Crystal record: Gd2Cu9Mn3P7 (Pm)

The starting structure is Crystallography Open Database 4333630.

VASP relaxed the atoms and the lattice in PBE+U, with PBE PAW potentials (P, Mn_pv, Cu, Gd), a 520 eV cutoff, Gaussian smearing of 0.1 eV, U = 6 eV on Gd f and 3×3×7 k-points along the computed cell's own vectors. The spins are collinear and spin–orbit coupling is left out, so no moment has an orbital part. An atom's moment is the part within a sphere round it, so the atoms' moments needn't add up to the cell's. In a test, such moments on V to Ni lay typically 0.2 to 0.4 μB from measured ordered moments. In a test, a search of spin orders like the one below ended with antiparallel spins for three in four known antiferromagnets, and with parallel ones for seven in eight ferromagnets.

Computing times, on virtual CPUs of a shared Intel Xeon server
Method | k-points | Work | Runs | Total CPU time
PBE+U (VASP) | 3×3×7 | 1 cell of 21 atoms, relaxed | 10 | 24 h
A total includes any relaxation, mostly from another method's geometry, and further runs for band edges, spin states, other properties or references, whose cells and meshes can differ.

The relaxed crystal lies within 0.1 Å of the higher symmetry P-6. In a test of crystals so near a higher symmetry, about one in twenty had stopped over 1 meV per atom short of its minimum. The PBE+U formation energy is against the pure elements, each relaxed by the same method, and has no fitted corrections. In a test on known compounds, such values lay typically 0.05 eV per atom from measured enthalpies, and over 0.18 in one case of ten. It doesn't show whether the crystal is stable against other compounds.

The crystal is monoclinic (Pm). Its 21-atom cell in fractional coordinates:
a, b, c = 9.551, 9.544, 3.796 Å; α, β, γ = 90°, 90°, 119.95°
P 0.0832 0.6223 0
P 0.5402 0.9183 0
P 0.3788 0.461 0
P 0.7895 0.7456 0.5
P 0.9577 0.211 0.5
P 0.2523 0.0433 0.5
P 0.6662 0.3341 0
Mn 0.8809 0.421 0.5
Mn 0.5332 0.1146 0.5
Mn 0.583 0.4588 0.5
Cu 0.0931 0.3807 0
Cu 0.2866 0.9057 0
Cu 0.619 0.7119 0
Cu 0.8321 0.6141 0
Cu 0.7813 0.1693 0
Cu 0.3862 0.2183 0
Cu 0.0547 0.7605 0.5
Cu 0.7071 0.947 0.5
Cu 0.2411 0.2949 0.5
Gd 0.9996 0.0004 0
Gd 0.3341 0.6673 0.5

Spin moments in μB, in the same order of atoms:
PBE+U: −0.04 −0.04 −0.01 −0.04 −0.03 0.00 −0.02 −3.62 −3.58 3.44 −0.04 −0.04 −0.02 −0.03 −0.05 −0.01 −0.04 −0.04 −0.01 6.88 6.88

Net spin moment of the 21-atom cell: PBE+U gives 9.75 μB
Formation energy: PBE+U gives −0.443 eV/atom
Volume: PBE+U gives 14.28 Å³ per atom

In PBE+U the state given has antiparallel spins that don't cancel, and no gap or one of under 0.1 eV. Its spins started with sizes of 4 μB on Mn and 7 μB on Gd. The crystal was first relaxed from a start with the spin of Gd opposed to those of the 3d metals, and two other patterns of signs were then tried at that geometry. The lower lay 80 meV per atom of Gd or Mn below the first state, so it was relaxed in its turn and is the one given. The first had antiparallel spins that don't cancel, with a net moment of 3.46 μB for this cell. An order that wasn't tried may lie lower. The relaxation kept the symmetry of the atoms and their starting spins. Any distortions of under 0.02 Å were then averaged out. The crystal started in the space group P-6 and ended in Pm. That change may belong to this one state at 0 K, and need not be seen in a sample.